Computed properties of Ti2TaVO8 (P1)

Ti2TaVO8 was built from TiVO4 (Pc; itself made from VO2 by substitution) by replacing 50% of the V by Ta in an ordered pattern.

How was it computed?
Structure relaxed by PBE in a DFT program. Also run on that structure: r2SCAN+D3(BJ)-ATM. Relaxed separately: the machine-learned potential SevenNet-l3i5.

Computing times, on virtual CPUs of a shared Intel Xeon (Granite Rapids) server
Method | k-points | One run
PBE | 6×7×6 | 2.6 min on 8 CPUs
r2SCAN+D3(BJ)-ATM | 6×7×6 | 4.7 min on 4 CPUs
HSEsol | 3×4×3 | 3.9 min on 8 CPUs
SevenNet-l3i5 | n/a | under 1 s on 1 CPU
One run is the wall time to compute the 12-atom cell from scratch, at fixed geometry with those k-points, plus any analysis of its bands, orbitals and charges, which differs between methods.

Bulk Ti2TaVO8 was computed with parallel spins. At its relaxed geometry under PBE, the lower of two antiparallel starts ends within 15 meV per magnetic atom, so the true order is left open.

Where are the atoms?
The crystal is triclinic (P1). Its primitive cell in fractional coordinates:
a, b, c = 5.564, 4.68, 5.574 Å; α, β, γ = 90.17°, 114.6°, 90.02°
O 0.1039 0.4456 0.4084
O 0.9074 0.9462 0.1042
O 0.9039 0.0511 0.6064
O 0.0966 0.5518 0.9045
O 0.4012 0.9469 0.5974
O 0.5922 0.4451 0.9019
O 0.6033 0.5521 0.4066
O 0.4071 0.0458 0.1025
Ti 0.2329 0.2581 0.7242
Ti 0.2622 0.7635 0.2327
Ta 0.7402 0.747 0.7575
V 0.7491 0.2468 0.2537

What does the calculation predict?
Method | Band gap (eV) | Formation energy (eV/atom) | Spin moment per atom (μB) | Volume per atom (Å³)
PBE | 0.00 | −2.796 | 0.17 | 11.00
SevenNet-l3i5 | n/a | n/a | n/a | 11.17
r2SCAN+D3(BJ)-ATM | 0.28 | n/a | 0.17 | n/a

It has no band gap in PBE, and the states at the Fermi level are mainly V d.

What is known of its stability?
At 0 K, SevenNet-l3i5 finds no imaginary vibration in a supercell of 24 atoms. Its PBE energy of mixing from TiVO4 and TiTaO4 in the Pc structure is −42 meV/atom.